Relaxed structures: Sn3Ge4Si5

Biaxial strain was applied to Sn3Ge4Si5 in the (0001) plane. Positive strain is tensile. Indices refer to the conventional cell of the ordered crystal (P3m1). The atoms and the rest of the lattice relaxed, so that the only stress is the imposed one.

Sn3Ge4Si5 (P3m1), -0.5% biaxial strain in the (0001) plane, relaxed in PBEsol (GPAW):
{"group": "P3m1", "cell": {"a": 4.055, "c": 20.291}, "sites": [["Ge", "1a", 0, 0, 0.2916], ["Ge", "1b", "1/3", "2/3", 0.0187], ["Ge", "1b", "1/3", "2/3", 0.4716], ["Ge", "1b", "1/3", "2/3", 0.8271], ["Si", "1a", 0, 0, 0.1727], ["Si", "1a", 0, 0, 0.8647], ["Si", "1a", 0, 0, 0.9815], ["Si", "1b", "1/3", "2/3", 0.1386], ["Si", "1b", "1/3", "2/3", 0.7079], ["Sn", "1a", 0, 0, 0.5224], ["Sn", "1a", 0, 0, 0.6606], ["Sn", "1b", "1/3", "2/3", 0.3426]]}

Sn3Ge4Si5 (P3m1), -1% biaxial strain in the (0001) plane, relaxed in PBEsol (GPAW):
{"group": "P3m1", "cell": {"a": 4.034, "c": 20.327}, "sites": [["Ge", "1a", 0, 0, 0.2912], ["Ge", "1b", "1/3", "2/3", 0.0188], ["Ge", "1b", "1/3", "2/3", 0.4713], ["Ge", "1b", "1/3", "2/3", 0.8272], ["Si", "1a", 0, 0, 0.1726], ["Si", "1a", 0, 0, 0.8649], ["Si", "1a", 0, 0, 0.9814], ["Si", "1b", "1/3", "2/3", 0.1384], ["Si", "1b", "1/3", "2/3", 0.7082], ["Sn", "1a", 0, 0, 0.5227], ["Sn", "1a", 0, 0, 0.6605], ["Sn", "1b", "1/3", "2/3", 0.3427]]}

Sn3Ge4Si5 (P3m1), -1.5% biaxial strain in the (0001) plane, relaxed in PBEsol (GPAW):
{"group": "P3m1", "cell": {"a": 4.014, "c": 20.364}, "sites": [["Ge", "1a", 0, 0, 0.2907], ["Ge", "1b", "1/3", "2/3", 0.0189], ["Ge", "1b", "1/3", "2/3", 0.471], ["Ge", "1b", "1/3", "2/3", 0.8273], ["Si", "1a", 0, 0, 0.1725], ["Si", "1a", 0, 0, 0.8652], ["Si", "1a", 0, 0, 0.9814], ["Si", "1b", "1/3", "2/3", 0.1382], ["Si", "1b", "1/3", "2/3", 0.7086], ["Sn", "1a", 0, 0, 0.523], ["Sn", "1a", 0, 0, 0.6604], ["Sn", "1b", "1/3", "2/3", 0.3428]]}

Sn3Ge4Si5 (P3m1), -1.5% biaxial strain in the (0001) plane, other dimensions held, relaxed in PBEsol (GPAW):
{"group": "P3m1", "cell": {"a": 4.014, "c": 20.24}, "sites": [["Ge", "1a", 0, 0, 0.2908], ["Ge", "1b", "1/3", "2/3", 0.0188], ["Ge", "1b", "1/3", "2/3", 0.4711], ["Ge", "1b", "1/3", "2/3", 0.8275], ["Si", "1a", 0, 0, 0.1722], ["Si", "1a", 0, 0, 0.8651], ["Si", "1a", 0, 0, 0.9816], ["Si", "1b", "1/3", "2/3", 0.1383], ["Si", "1b", "1/3", "2/3", 0.7085], ["Sn", "1a", 0, 0, 0.523], ["Sn", "1a", 0, 0, 0.6605], ["Sn", "1b", "1/3", "2/3", 0.3427]]}
